Relaxed structures: CsHSe

Films of CsHSe were cut with (010), (100) or (110) faces. Each has the bulk's composition, and bare surfaces. Indices refer to the conventional cell of the ordered crystal (P21/m). The in-plane lattice was held at the bulk's, and all atoms relaxed.

CsHSe (P21/m), relaxed in PBEsol:
{"group": "P2_1/m", "cell": {"a": 4.866, "b": 5.549, "c": 7.385, "beta": 102.76}, "sites": [["Cs", "2e", 0.2381, 0.25, 0.2566], ["H", "2e", 0.4705, 0.75, 0.1004], ["Se", "2e", 0.2608, 0.25, 0.7581]]}

The (010) surface of CsHSe (P21/m), 11.1 Å film, relaxed in HSE06:
12
Lattice="7.5685 0.1002 0 -1.0348 4.9053 0 0 0 21.3348" pbc="T T F"
H 5.811 2.75 6.13
Cs 2.079 1.18 6.571
Se 5.846 1.395 6.693
H 0.293 2.667 8.639
Se 1.277 3.622 9.181
Cs 5.001 3.865 9.357
Cs 1.533 1.14 11.978
Se 5.257 1.383 12.154
H 6.241 2.338 12.695
Se 0.688 3.611 14.642
Cs 4.455 3.825 14.764
H 0.723 2.255 15.205

The (010) surface of CsHSe (P21/m), 11.1 Å film, relaxed in PBEsol:
12
Lattice="7.3843 0 0 -1.0723 4.7423 0 0 0 21.3348" pbc="T T F"
H 5.707 2.759 6.181
Cs 2.14 1.052 6.672
Se 5.838 1.421 6.805
H 0.163 2.583 8.419
Se 1.2 3.361 9.192
Cs 4.847 3.79 9.426
Cs 1.465 0.952 11.908
Se 5.112 1.381 12.143
H 6.149 2.159 12.916
Se 0.474 3.321 14.53
Cs 4.172 3.691 14.663
H 0.605 1.984 15.154

The (010) surface of CsHSe (P21/m), 11.1 Å film, relaxed in r2SCAN:
12
Lattice="7.5203 0.0093 0 -1.0861 4.8255 0 0 0 21.3348" pbc="T T F"
H 5.726 2.676 6.12
Cs 2.039 1.132 6.536
Se 5.786 1.318 6.676
H 0.23 2.588 8.61
Se 1.221 3.52 9.18
Cs 4.927 3.775 9.359
Cs 1.508 1.06 11.976
Se 5.214 1.315 12.154
H 6.204 2.247 12.725
Se 0.648 3.517 14.659
Cs 4.396 3.703 14.799
H 0.708 2.159 15.215

The (100) surface of CsHSe (P21/m), 9.5 Å film, relaxed in HSE06:
12
Lattice="5.6703 0 0 0 7.5684 0 0 0 20.2165" pbc="T T F"
Se 4.253 2.203 6.56
Cs 4.253 6.054 6.592
H 1.418 7.393 7.677
H 4.253 1.813 7.979
Cs 1.418 2.768 8.821
Se 1.418 6.493 8.839
Se 4.253 3.274 11.378
Cs 4.253 6.998 11.395
H 1.418 0.385 12.237
H 4.253 2.373 12.54
Cs 1.418 3.712 13.625
Se 1.418 7.563 13.657

The (100) surface of CsHSe (P21/m), 9.5 Å film, relaxed in PBEsol:
12
Lattice="5.5532 0 0 0 7.3843 0 0 0 20.2165" pbc="T T F"
Se 4.165 2.048 6.708
Cs 4.165 5.817 6.686
H 1.388 7.248 7.707
H 4.165 1.663 8.142
Cs 1.388 2.684 8.907
Se 1.388 6.327 8.872
Se 4.165 3.202 11.344
Cs 4.165 6.845 11.31
H 1.388 0.482 12.075
H 4.165 2.281 12.509
Se 1.388 0.097 13.508
Cs 1.388 3.712 13.53

The (100) surface of CsHSe (P21/m), 9.5 Å film, relaxed in r2SCAN:
12
Lattice="5.6669 0 0 0 7.5203 0 0 0 20.2165" pbc="T T F"
Se 4.25 2.093 6.622
Cs 4.25 5.919 6.61
H 1.417 7.309 7.684
H 4.25 1.653 8.025
Cs 1.417 2.702 8.884
Se 1.417 6.416 8.851
Cs 4.25 7.002 11.333
Se 4.25 3.289 11.365
H 1.417 0.531 12.191
H 4.25 2.396 12.532
Se 1.417 0.091 13.595
Cs 1.417 3.786 13.606

The (110) surface of CsHSe (P21/m), 10.8 Å film, relaxed in HSE06:
18
Lattice="7.5684 0.0649 0 -1.0348 7.4975 0 0 0 22.2334" pbc="T T F"
H 5.873 4.562 6.119
Cs 5.984 0.363 7.427
Se 5.479 4.082 7.448
Se 2.204 0.308 7.476
Cs 1.719 4.06 7.487
H 0.479 7.028 8.517
H 7.284 1.784 10.138
Se 6.549 0.95 11.098
Se 2.166 4.657 11.135
Cs 5.918 4.709 11.078
Cs 2.796 0.898 11.155
H 1.431 3.823 12.095
H -0.367 6.012 13.717
Cs 6.995 1.547 14.746
Se 3.236 1.525 14.785
Cs 2.73 5.244 14.806
Se 6.511 5.299 14.757
H 2.842 1.045 16.115

The (110) surface of CsHSe (P21/m), 10.8 Å film, relaxed in PBEsol:
18
Lattice="7.3843 0 0 -1.0723 7.3026 0 0 0 22.2334" pbc="T T F"
H 5.627 4.354 6.239
Cs 5.755 0.244 7.532
Se 2.054 0.231 7.611
Cs 1.555 3.892 7.598
Se 5.231 3.869 7.58
H 0.268 6.759 8.656
H -0.217 1.688 10.1
Se 6.414 0.87 11.081
Cs 5.719 4.518 11.081
Cs 2.737 0.864 11.153
Se 2.043 4.512 11.152
H 1.289 3.694 12.134
H -0.268 5.926 13.577
Cs 6.902 1.49 14.635
Se 6.403 5.151 14.623
Se 3.225 1.513 14.653
Cs 2.701 5.138 14.701
H 2.829 1.028 15.994

The (110) surface of CsHSe (P21/m), 10.8 Å film, relaxed in r2SCAN:
18
Lattice="7.5203 0.0061 0 -1.0861 7.4431 0 0 0 22.2334" pbc="T T F"
H 5.766 4.474 6.219
Se 2.115 0.227 7.504
Cs 5.876 0.262 7.46
Cs 1.609 3.956 7.523
Se 5.351 3.962 7.53
H 0.312 6.878 8.513
H 7.235 1.737 10.121
Cs 2.765 0.863 11.13
Se 6.504 0.906 11.087
Se 2.113 4.587 11.146
Cs 5.852 4.631 11.103
H 1.382 3.756 12.112
H -0.301 6.052 13.72
Se 3.265 1.531 14.703
Cs 7.008 1.538 14.711
Se 6.502 5.267 14.729
Cs 2.741 5.231 14.774
H 2.851 1.019 16.014
